Relaxed structures: EuMn2As2

In EuMn2As2, every As atom was replaced by P, Sb or Bi. Each began in the structure of EuMn2As2, and the atoms and the lattice relaxed within its symmetry.

EuMn2As2 (P-3m1), spin-polarized, not the ground state, relaxed in PBEsol (our DFT code):
{"group": "P-3m1", "cell": {"a": 3.902, "c": 6.966}, "sites": [["As", "2d", "1/3", "2/3", 0.7272], ["Eu", "1a", 0, 0, 0], ["Mn", "2d", "1/3", "2/3", 0.3878]]}

EuMn2As2 (P-3m1), spin-polarized, not the ground state, relaxed in SOGGA (VASP):
{"group": "P-3m1", "cell": {"a": 3.888, "c": 6.934}, "sites": [["As", "2d", "1/3", "2/3", 0.7283], ["Eu", "1a", 0, 0, 0], ["Mn", "2d", "1/3", "2/3", 0.3877]]}

EuMn2As2 (P-3m1), spin-polarized, not the ground state, relaxed in r2SCAN (our DFT code) (doubtful):
{"group": "P-3m1", "cell": {"a": 4.29, "c": 7.172}, "sites": [["As", "2d", "1/3", "2/3", 0.7403], ["Eu", "1a", 0, 0, 0], ["Mn", "2d", "1/3", "2/3", 0.3718]]}

EuMn2As2 (P-3m1), spin-polarized, not the ground state, relaxed in HSE06 (our DFT code) (doubtful):
{"group": "P-3m1", "cell": {"a": 4.374, "c": 7.303}, "sites": [["As", "2d", "1/3", "2/3", 0.738], ["Eu", "1a", 0, 0, 0], ["Mn", "2d", "1/3", "2/3", 0.3702]]}

EuMn2As2 (P-3m1), spin-polarized, not the ground state, relaxed in HSE12s (our DFT code) (doubtful):
{"group": "P-3m1", "cell": {"a": 4.4, "c": 7.349}, "sites": [["As", "2d", "1/3", "2/3", 0.7386], ["Eu", "1a", 0, 0, 0], ["Mn", "2d", "1/3", "2/3", 0.37]]}

EuMn2P2 (P-3m1), spin-polarized, relaxed in SOGGA (VASP):
{"group": "P-3m1", "cell": {"a": 3.73, "c": 6.691}, "sites": [["Eu", "1a", 0, 0, 0], ["Mn", "2d", "1/3", "2/3", 0.3844], ["P", "2d", "1/3", "2/3", 0.7189]]}

EuMn2P2 (P-3m1), spin-polarized, relaxed in r2SCAN (our DFT code) (doubtful):
{"group": "P-3m1", "cell": {"a": 4.127, "c": 6.961}, "sites": [["Eu", "1a", 0, 0, 0], ["Mn", "2d", "1/3", "2/3", 0.3713], ["P", "2d", "1/3", "2/3", 0.7364]]}

EuMn2P2 (P-3m1), spin-polarized, relaxed in HSE12s (our DFT code) (doubtful):
{"group": "P-3m1", "cell": {"a": 4.27, "c": 7.171}, "sites": [["Eu", "1a", 0, 0, 0], ["Mn", "2d", "1/3", "2/3", 0.369], ["P", "2d", "1/3", "2/3", 0.7349]]}

EuMn2Sb2 (P-3m1), spin-polarized, not the ground state, relaxed in PBEsol (our DFT code):
{"group": "P-3m1", "cell": {"a": 4.218, "c": 7.523}, "sites": [["Eu", "1a", 0, 0, 0], ["Mn", "2d", "1/3", "2/3", 0.3913], ["Sb", "2d", "1/3", "2/3", 0.7341]]}

EuMn2Sb2 (P-3m1), spin-polarized, not the ground state, relaxed in SOGGA (VASP):
{"group": "P-3m1", "cell": {"a": 4.189, "c": 7.485}, "sites": [["Eu", "1a", 0, 0, 0], ["Mn", "2d", "1/3", "2/3", 0.3918], ["Sb", "2d", "1/3", "2/3", 0.735]]}

EuMn2Sb2 (P-3m1), spin-polarized, not the ground state, relaxed in r2SCAN (our DFT code) (doubtful):
{"group": "P-3m1", "cell": {"a": 4.593, "c": 7.63}, "sites": [["Eu", "1a", 0, 0, 0], ["Mn", "2d", "1/3", "2/3", 0.3735], ["Sb", "2d", "1/3", "2/3", 0.7426]]}

EuMn2Sb2 (P-3m1), spin-polarized, not the ground state, relaxed in HSE06 (our DFT code) (doubtful):
{"group": "P-3m1", "cell": {"a": 4.661, "c": 7.733}, "sites": [["Eu", "1a", 0, 0, 0], ["Mn", "2d", "1/3", "2/3", 0.3716], ["Sb", "2d", "1/3", "2/3", 0.7413]]}

EuMn2Sb2 (P-3m1), spin-polarized, not the ground state, relaxed in HSE12s (our DFT code) (doubtful):
{"group": "P-3m1", "cell": {"a": 4.69, "c": 7.782}, "sites": [["Eu", "1a", 0, 0, 0], ["Mn", "2d", "1/3", "2/3", 0.3714], ["Sb", "2d", "1/3", "2/3", 0.742]]}

EuMn2Bi2 (P-3m1), spin-polarized, not the ground state, relaxed in SOGGA (VASP):
{"group": "P-3m1", "cell": {"a": 4.482, "c": 7.624}, "sites": [["Bi", "2d", "1/3", "2/3", 0.748], ["Eu", "1a", 0, 0, 0], ["Mn", "2d", "1/3", "2/3", 0.384]]}

EuMn2Bi2 (P-3m1), spin-polarized, not the ground state, relaxed in r2SCAN (our DFT code):
{"group": "P-3m1", "cell": {"a": 4.709, "c": 7.798}, "sites": [["Bi", "2d", "1/3", "2/3", 0.746], ["Eu", "1a", 0, 0, 0], ["Mn", "2d", "1/3", "2/3", 0.3754]]}

EuMn2Bi2 (P-3m1), spin-polarized, not the ground state, relaxed in HSE06 (our DFT code):
{"group": "P-3m1", "cell": {"a": 4.764, "c": 7.88}, "sites": [["Bi", "2d", "1/3", "2/3", 0.7452], ["Eu", "1a", 0, 0, 0], ["Mn", "2d", "1/3", "2/3", 0.3739]]}

EuMn2Bi2 (P-3m1), spin-polarized, not the ground state, relaxed in HSE12s (our DFT code):
{"group": "P-3m1", "cell": {"a": 4.792, "c": 7.925}, "sites": [["Bi", "2d", "1/3", "2/3", 0.7458], ["Eu", "1a", 0, 0, 0], ["Mn", "2d", "1/3", "2/3", 0.3736]]}

EuMn2P2 (P-3m1), held on the lattice of EuMn2As2, spin-polarized, relaxed in PBEsol (our DFT code):
{"group": "P-3m1", "cell": {"a": 3.902, "c": 6.966}, "sites": [["Eu", "1a", 0, 0, 0], ["Mn", "2d", "1/3", "2/3", 0.3855], ["P", "2d", "1/3", "2/3", 0.7121]]}

EuMn2P2 (P-3m1), held on the lattice of EuMn2As2, spin-polarized, relaxed in SOGGA (VASP):
{"group": "P-3m1", "cell": {"a": 3.889, "c": 6.933}, "sites": [["Eu", "1a", 0, 0, 0], ["Mn", "2d", "1/3", "2/3", 0.3852], ["P", "2d", "1/3", "2/3", 0.7131]]}

EuMn2P2 (P-3m1), held on the lattice of EuMn2As2, spin-polarized, relaxed in r2SCAN (our DFT code) (doubtful):
{"group": "P-3m1", "cell": {"a": 4.291, "c": 7.172}, "sites": [["Eu", "1a", 0, 0, 0], ["Mn", "2d", "1/3", "2/3", 0.3711], ["P", "2d", "1/3", "2/3", 0.7328]]}

EuMn2P2 (P-3m1), held on the lattice of EuMn2As2, spin-polarized, relaxed in HSE06 (our DFT code) (doubtful):
{"group": "P-3m1", "cell": {"a": 4.376, "c": 7.304}, "sites": [["Eu", "1a", 0, 0, 0], ["Mn", "2d", "1/3", "2/3", 0.3702], ["P", "2d", "1/3", "2/3", 0.7305]]}

EuMn2P2 (P-3m1), held on the lattice of EuMn2As2, spin-polarized, relaxed in HSE12s (our DFT code) (doubtful):
{"group": "P-3m1", "cell": {"a": 4.401, "c": 7.35}, "sites": [["Eu", "1a", 0, 0, 0], ["Mn", "2d", "1/3", "2/3", 0.37], ["P", "2d", "1/3", "2/3", 0.7314]]}
